Relaxed structures: CoNiSi

Films of CoNiSi with (110) faces were cut to different thicknesses. Each has the bulk's composition, and bare surfaces. Indices refer to the conventional cell of the ordered crystal (F-43m). The in-plane lattice was held at the bulk's, and all atoms relaxed.

The (110) surface of CoNiSi (F-43m), 3.8 Å film, spin-polarized, relaxed in PBE (VASP):
6
Lattice="5.3615 0 0 0 3.7912 0 0 0 14.8956" pbc="T T F"
Ni 2.641 1.896 6.266
Co 4.095 0 6.655
Si 1.306 0 6.771
Si 3.987 1.896 8.124
Co 1.414 1.896 8.24
Ni 5.322 0 8.629

The (110) surface of CoNiSi (F-43m), 5.7 Å film, spin-polarized, relaxed in PBE (VASP):
9
Lattice="5.3615 0 0 0 3.7912 0 0 0 16.7912" pbc="T T F"
Ni 2.709 1.896 6.398
Co 3.986 0 6.497
Si 1.525 0 6.866
Ni 5.185 0 8.396
Co 1.322 1.896 8.396
Si 3.861 1.896 8.396
Si 1.525 0 9.925
Co 3.986 0 10.294
Ni 2.709 1.896 10.393

The (110) surface of CoNiSi (F-43m), 7.6 Å film, spin-polarized, relaxed in PBE (VASP):
12
Lattice="5.3615 0 0 0 3.7912 0 0 0 18.6868" pbc="T T F"
Ni 2.811 1.896 6.225
Si 1.58 0 6.692
Co 4.506 0 6.753
Co 0.843 1.896 7.684
Si 3.998 1.896 8.076
Ni 5.027 0 9.09
Ni 2.346 1.896 9.596
Si 1.318 0 10.611
Co 3.524 0 11.003
Co 1.825 1.896 11.934
Si 4.26 1.896 11.995
Ni 0.131 0 12.462

The (110) surface of CoNiSi (F-43m), 9.5 Å film, spin-polarized, relaxed in PBE (VASP):
15
Lattice="5.3615 0 0 0 3.7912 0 0 0 20.5824" pbc="T T F"
Co 4.117 0 6.449
Ni 2.785 1.896 6.436
Si 1.486 0 6.725
Co 1.325 1.896 8.32
Ni 5.267 0 8.403
Si 3.937 1.896 8.414
Si 1.241 0 10.291
Co 3.927 0 10.291
Ni 2.572 1.896 10.291
Ni 5.267 0 12.18
Si 3.937 1.896 12.168
Co 1.325 1.896 12.262
Si 1.486 0 13.858
Co 4.117 0 14.133
Ni 2.785 1.896 14.146
